Relaxed structures: Mg4SnSiO8

One point defect at a time was put into Mg4SnSiO8: O vacancy (site 3 of 4); Mg vacancy (site 2 of 2); Sn interstitial. The perfect cell has 42 atoms. Its lattice was held, and the atoms relaxed.

Mg4SnSiO8 (started in P3m1), relaxed in GAM (VASP):
{"group": "P3", "cell": {"a": 6.131, "c": 5.059}, "sites": [["Mg", "1a", 0, 0, 0.9539], ["Mg", "3d", 0.5039, 0.0083, 0.5076], ["O", "1b", "1/3", "2/3", 0.333], ["O", "1c", "2/3", "1/3", 0.749], ["O", "3d", 0.1725, 0.8274, 0.7525], ["O", "3d", 0.3867, 0.1933, 0.2179], ["Si", "1c", "2/3", "1/3", 0.0748], ["Sn", "1b", "1/3", "2/3", 0.9553]]}

A neutral O vacancy (site 3 of 4) in Mg4SnSiO8 (P3m1), 42-atom cell, relaxed in HSE06 (our DFT code):
{"group": "R3", "cell": {"a": 10.454, "c": 15.029}, "sites": [["Mg", "9b", 0.0007, 0.3308, 0.3212], ["Mg", "9b", 0.0016, 0.8399, 0.5006], ["Mg", "9b", 0.1636, 0.1614, 0.8369], ["Mg", "9b", 0.1662, 0.1656, 0.1684], ["O", "3a", 0, 0, 0.5826], ["O", "3a", 0, 0, 0.9174], ["O", "9b", 0.0001, 0.5057, 0.2523], ["O", "9b", 0.0003, 0.142, 0.4053], ["O", "9b", 0.0009, 0.1419, 0.0752], ["O", "9b", 0.001, 0.5055, 0.9159], ["O", "9b", 0.0021, 0.6681, 0.4434], ["O", "9b", 0.1427, 0.0016, 0.7397], ["O", "9b", 0.1603, 0.8264, 0.9177], ["Si", "3a", 0, 0, 0.0265], ["Si", "3a", 0, 0, 0.3508], ["Si", "3a", 0, 0, 0.6918], ["Sn", "9b", 0.0027, 0.6691, 0.3179]]}

A neutral O vacancy (site 3 of 4) in Mg4SnSiO8 (P3m1), 42-atom cell, relaxed in PBEsol (our DFT code):
{"group": "R3", "cell": {"a": 10.446, "c": 15.077}, "sites": [["Mg", "9b", 0.0006, 0.3312, 0.3235], ["Mg", "9b", 0.0012, 0.8396, 0.5008], ["Mg", "9b", 0.1635, 0.1617, 0.837], ["Mg", "9b", 0.1656, 0.1649, 0.1686], ["O", "3a", 0, 0, 0.5818], ["O", "3a", 0, 0, 0.9164], ["O", "9b", 0.0002, 0.5049, 0.2519], ["O", "9b", 0.0005, 0.1432, 0.4049], ["O", "9b", 0.0009, 0.1432, 0.0746], ["O", "9b", 0.0013, 0.5042, 0.9155], ["O", "9b", 0.0018, 0.6677, 0.4441], ["O", "9b", 0.144, 0.0017, 0.7394], ["O", "9b", 0.1618, 0.8275, 0.9174], ["Si", "3a", 0, 0, 0.0258], ["Si", "3a", 0, 0, 0.35], ["Si", "3a", 0, 0, 0.6912], ["Sn", "9b", 0.0029, 0.6695, 0.3182]]}

A neutral O vacancy (site 3 of 4) in Mg4SnSiO8 (P3m1), 42-atom cell, relaxed in r2SCAN (our DFT code):
{"group": "R3", "cell": {"a": 10.434, "c": 15.048}, "sites": [["Mg", "9b", 0.0006, 0.3312, 0.3227], ["Mg", "9b", 0.0015, 0.8397, 0.5008], ["Mg", "9b", 0.1636, 0.1616, 0.837], ["Mg", "9b", 0.166, 0.1654, 0.1685], ["O", "3a", 0, 0, 0.5824], ["O", "3a", 0, 0, 0.917], ["O", "9b", 0.0001, 0.5051, 0.2519], ["O", "9b", 0.0003, 0.1426, 0.4052], ["O", "9b", 0.0009, 0.1425, 0.0748], ["O", "9b", 0.001, 0.5046, 0.9155], ["O", "9b", 0.002, 0.6679, 0.4437], ["O", "9b", 0.1433, 0.0015, 0.7394], ["O", "9b", 0.1611, 0.8272, 0.9174], ["Si", "3a", 0, 0, 0.0261], ["Si", "3a", 0, 0, 0.3505], ["Si", "3a", 0, 0, 0.6915], ["Sn", "9b", 0.0028, 0.6693, 0.318]]}

A neutral O vacancy (site 3 of 4) in Mg4SnSiO8 (P3m1), 42-atom cell, relaxed in GAM (VASP):
{"group": "R3", "cell": {"a": 10.62, "c": 15.176}, "sites": [["Mg", "9b", 0.0007, 0.3322, 0.3182], ["Mg", "9b", 0.0014, 0.8395, 0.5017], ["Mg", "9b", 0.1634, 0.1617, 0.8364], ["Mg", "9b", 0.1654, 0.1648, 0.1674], ["O", "3a", 0, 0, 0.584], ["O", "3a", 0, 0, 0.9176], ["O", "9b", 0.0014, 0.1404, 0.0743], ["O", "9b", 0.0017, 0.6681, 0.444], ["O", "9b", 0.0022, 0.5058, 0.9161], ["O", "9b", 0.1403, 0.0001, 0.407], ["O", "9b", 0.1408, 0.0017, 0.7401], ["O", "9b", 0.1598, 0.8263, 0.5857], ["O", "9b", 0.1619, 0.8269, 0.917], ["Si", "3a", 0, 0, 0.0259], ["Si", "3a", 0, 0, 0.3541], ["Si", "3a", 0, 0, 0.6924], ["Sn", "9b", 0.0017, 0.6704, 0.3182]]}

A neutral Mg vacancy (site 2 of 2) in Mg4SnSiO8 (P3m1), 42-atom cell, spin-polarized, relaxed in HSE06 (our DFT code):
{"group": "R3", "cell": {"a": 10.454, "c": 15.029}, "sites": [["Mg", "3a", 0, 0, 0.3268], ["Mg", "3a", 0, 0, 0.6612], ["Mg", "9b", 0.0022, 0.5036, 0.8377], ["Mg", "9b", 0.0069, 0.5083, 0.1677], ["Mg", "9b", 0.16, 0.8191, 0.8337], ["O", "9b", 0.0016, 0.1778, 0.9072], ["O", "9b", 0.0024, 0.1767, 0.5856], ["O", "9b", 0.0033, 0.6687, 0.249], ["O", "9b", 0.0047, 0.3356, 0.7782], ["O", "9b", 0.0073, 0.7978, 0.0771], ["O", "9b", 0.0107, 0.8227, 0.4033], ["O", "9b", 0.1497, 0.6759, 0.4042], ["O", "9b", 0.1621, 0.4902, 0.9193], ["Si", "9b", 0.0029, 0.6598, 0.0248], ["Sn", "9b", 0.0015, 0.3304, 0.9864]]}

A neutral Mg vacancy (site 2 of 2) in Mg4SnSiO8 (P3m1), 42-atom cell, spin-polarized, relaxed in PBEsol (our DFT code):
{"group": "R3", "cell": {"a": 10.446, "c": 15.077}, "sites": [["Mg", "3a", 0, 0, 0.3277], ["Mg", "3a", 0, 0, 0.6619], ["Mg", "9b", 0.002, 0.5045, 0.8382], ["Mg", "9b", 0.0051, 0.5064, 0.1681], ["Mg", "9b", 0.1596, 0.8225, 0.8343], ["O", "9b", 0.0009, 0.1741, 0.5856], ["O", "9b", 0.001, 0.1777, 0.9067], ["O", "9b", 0.0026, 0.6678, 0.2483], ["O", "9b", 0.004, 0.3367, 0.7782], ["O", "9b", 0.0052, 0.7978, 0.0773], ["O", "9b", 0.0098, 0.8224, 0.4036], ["O", "9b", 0.151, 0.6754, 0.404], ["O", "9b", 0.163, 0.4926, 0.9191], ["Si", "9b", 0.0022, 0.6596, 0.0242], ["Sn", "9b", 0.0014, 0.3281, 0.9859]]}

A neutral Mg vacancy (site 2 of 2) in Mg4SnSiO8 (P3m1), 42-atom cell, spin-polarized, relaxed in r2SCAN (our DFT code):
{"group": "R3", "cell": {"a": 10.434, "c": 15.048}, "sites": [["Mg", "3a", 0, 0, 0.3277], ["Mg", "3a", 0, 0, 0.6618], ["Mg", "9b", 0.0016, 0.5036, 0.838], ["Mg", "9b", 0.0059, 0.5077, 0.1677], ["Mg", "9b", 0.1601, 0.8202, 0.8338], ["O", "9b", 0.0014, 0.1771, 0.9063], ["O", "9b", 0.0023, 0.1759, 0.5856], ["O", "9b", 0.0029, 0.6685, 0.2489], ["O", "9b", 0.0041, 0.3357, 0.7784], ["O", "9b", 0.0066, 0.7989, 0.0768], ["O", "9b", 0.0093, 0.8219, 0.4038], ["O", "9b", 0.1495, 0.6751, 0.4042], ["O", "9b", 0.1624, 0.4911, 0.9193], ["Si", "9b", 0.0028, 0.6605, 0.0246], ["Sn", "9b", 0.0013, 0.328, 0.9862]]}

A neutral Mg vacancy (site 2 of 2) in Mg4SnSiO8 (P3m1), 42-atom cell, spin-polarized, relaxed in GAM (VASP):
{"group": "R3", "cell": {"a": 10.62, "c": 15.176}, "sites": [["Mg", "3a", 0, 0, 0.325], ["Mg", "3a", 0, 0, 0.6588], ["Mg", "9b", 0.004, 0.5062, 0.8375], ["Mg", "9b", 0.0058, 0.5065, 0.1682], ["Mg", "9b", 0.1601, 0.8228, 0.8348], ["O", "9b", 0.0001, 0.3289, 0.1114], ["O", "9b", 0.0009, 0.1813, 0.9073], ["O", "9b", 0.0027, 0.6678, 0.2499], ["O", "9b", 0.0033, 0.7929, 0.0783], ["O", "9b", 0.0108, 0.8197, 0.4032], ["O", "9b", 0.1497, 0.6765, 0.4038], ["O", "9b", 0.1595, 0.4928, 0.2517], ["O", "9b", 0.1624, 0.4928, 0.9189], ["Si", "9b", 0.0012, 0.6588, 0.0248], ["Sn", "9b", 0.001, 0.3317, 0.9859]]}

A neutral Sn interstitial in Mg4SnSiO8 (P3m1), 42-atom cell, relaxed in HSE06 (our DFT code):
43
Lattice="-3.0179 -5.2272 5.0097 6.0358 0 5.0097 -3.0179 5.2272 5.0097" pbc="T T T"
Mg 2.866 0.039 2.801
O -1.134 -1.174 3.771
O -0.255 1.706 3.812
O 1.768 -1.029 4.066
Sn -2.802 -1.474 4.702
Mg 0.106 -0.084 4.815
Sn -0.454 3.348 4.885
Sn 5.766 0.2 5.23
Si -3.119 1.469 5.352
Si 2.751 1.969 5.383
Si 0.241 -3.417 5.475
O -2.085 0.256 5.733
O 1.401 1.259 5.937
O 3.995 1.157 6.007
O -2.436 2.743 6.076
O 0.116 -1.951 6.223
O -0.926 -4.215 6.269
O -3.083 -2.043 6.533
O -0.064 3.644 6.716
O 2.759 -1.312 7.075
Mg 4.416 2.363 7.502
Mg -1.6 -2.708 7.579
Mg -2.996 -0.182 7.569
Mg 1.67 0.245 7.627
Mg -4.352 2.548 7.681
Mg 1.424 2.841 7.677
Mg 1.42 -2.551 7.778
Mg -1.391 2.595 7.818
O 0.061 1.359 8.287
O -4.618 -0.973 8.527
O 1.622 4.726 8.496
O 2.771 1.648 8.747
O -0.148 -3.356 8.772
O 3.068 -3.397 8.767
O -2.86 1.628 8.848
O -1.871 -1.119 8.893
O 1.389 -0.98 9.165
Mg -0.379 -0.056 9.558
Sn 0.238 3.414 10.24
O -1.302 1.204 11.022
O -0.202 -1.821 11.236
O 1.665 1.006 11.387
Mg 0.062 0.04 12.328

A neutral Sn interstitial in Mg4SnSiO8 (P3m1), 42-atom cell, relaxed in PBEsol (our DFT code):
43
Lattice="-3.0155 -5.2229 5.0255 6.0309 0 5.0255 -3.0155 5.2229 5.0255" pbc="T T T"
Mg 2.845 0.049 2.803
O -1.11 -1.17 3.807
O -0.214 1.688 3.799
O 1.736 -1.019 4.062
Sn -2.784 -1.482 4.735
Mg 0.107 -0.073 4.863
Sn -0.346 3.341 4.871
Sn 5.815 0.176 5.289
Si -3.177 1.477 5.382
Si 2.78 1.982 5.388
Si 0.221 -3.416 5.485
O -2.066 0.314 5.77
O 1.4 1.29 5.954
O 3.999 1.154 6.057
O -2.657 2.774 6.22
O -0.979 -4.198 6.282
O 0.122 -1.937 6.253
O -3.09 -2.004 6.586
O -0.126 3.632 6.734
O 2.85 -1.345 7.073
Mg -1.552 -2.663 7.575
Mg -2.997 -0.142 7.603
Mg 1.732 0.22 7.622
Mg 4.408 2.363 7.554
Mg -4.371 2.614 7.62
Mg 1.404 2.812 7.658
Mg 1.464 -2.573 7.777
Mg -1.44 2.58 7.838
O 0.062 1.352 8.297
O 1.589 4.665 8.544
O -4.611 -0.98 8.601
O -0.122 -3.358 8.786
O 3.079 -3.422 8.787
O 2.774 1.658 8.774
O -1.802 -1.089 8.896
O -2.882 1.604 8.875
O 1.406 -1.003 9.152
Mg -0.31 -0.039 9.636
Sn 0.253 3.377 10.192
O -1.343 1.165 11.095
O -0.2 -1.787 11.258
O 1.582 0.927 11.386
Mg 0.044 0.044 12.415

A neutral Sn interstitial in Mg4SnSiO8 (P3m1), 42-atom cell, relaxed in r2SCAN (our DFT code):
43
Lattice="-3.0122 -5.2172 5.016 6.0243 0 5.016 -3.0122 5.2172 5.016" pbc="T T T"
Mg 2.854 0.048 2.802
O -1.118 -1.165 3.759
O -0.248 1.696 3.808
O 1.758 -1.014 4.073
Sn -2.784 -1.48 4.705
Mg 0.098 -0.08 4.837
Sn -0.45 3.336 4.898
Sn 5.768 0.196 5.253
Si -3.108 1.455 5.354
Si 2.747 1.974 5.385
Si 0.232 -3.409 5.478
O -2.054 0.256 5.741
O 1.392 1.272 5.95
O 3.986 1.156 6.013
O -2.443 2.735 6.093
O 0.109 -1.938 6.229
O -0.945 -4.202 6.27
O -3.086 -2.032 6.545
O -0.068 3.643 6.735
O 2.769 -1.312 7.078
Mg 4.404 2.358 7.515
Mg -1.6 -2.698 7.589
Mg -2.988 -0.173 7.586
Mg 1.664 0.235 7.632
Mg -4.348 2.563 7.651
Mg 1.42 2.828 7.681
Mg 1.423 -2.554 7.778
Mg -1.397 2.595 7.837
O 0.056 1.35 8.302
O -4.617 -0.97 8.544
O 1.61 4.707 8.52
O -0.147 -3.35 8.779
O 3.07 -3.406 8.767
O 2.772 1.637 8.754
O -1.859 -1.115 8.908
O -2.862 1.623 8.857
O 1.387 -0.992 9.169
Mg -0.366 -0.063 9.596
Sn 0.256 3.42 10.234
O -1.317 1.189 11.057
O -0.201 -1.802 11.247
O 1.661 0.982 11.39
Mg 0.059 0.046 12.359

A neutral Sn interstitial in Mg4SnSiO8 (P3m1), 42-atom cell, relaxed in GAM (VASP):
43
Lattice="-3.0657 -5.31 5.0586 6.1315 0 5.0586 -3.0657 5.31 5.0586" pbc="T T T"
Mg 2.92 0.02 2.823
O -1.149 -1.184 3.824
O -0.236 1.73 3.811
O 1.766 -1.029 4.049
Sn -2.856 -1.458 4.731
Mg 0.138 -0.057 4.787
Sn -0.305 3.411 4.87
Sn 3.261 -1.81 5.307
Sn 5.895 0.205 5.297
Si 2.815 1.957 5.447
Si 0.262 -3.537 5.543
Si -3.235 1.525 5.461
O -2.159 0.332 5.8
O 1.45 1.238 5.964
O 4.068 1.171 6.095
O -0.923 -4.322 6.336
O 0.142 -2.074 6.298
O -2.737 2.797 6.325
O -3.095 -2.066 6.589
O -0.109 3.658 6.753
O 2.754 -1.282 7.165
Mg -1.54 -2.729 7.579
Mg -3.039 -0.185 7.613
Mg 4.498 2.419 7.569
Mg 1.686 0.282 7.715
Mg -4.353 2.572 7.789
Mg 1.437 2.906 7.761
Mg 1.441 -2.568 7.889
Mg -1.438 2.628 7.886
O 0.059 1.399 8.335
O 1.65 4.778 8.549
O -4.644 -1.005 8.618
O 3.119 -3.424 8.823
O -0.135 -3.422 8.876
O -1.815 -1.109 8.896
O 2.775 1.73 8.904
O -2.895 1.627 8.969
O 1.387 -0.969 9.262
Mg -0.363 -0.006 9.628
O -1.338 1.139 11.115
O -0.218 -1.917 11.363
O 1.623 0.982 11.499
Mg 0.05 0.053 12.445
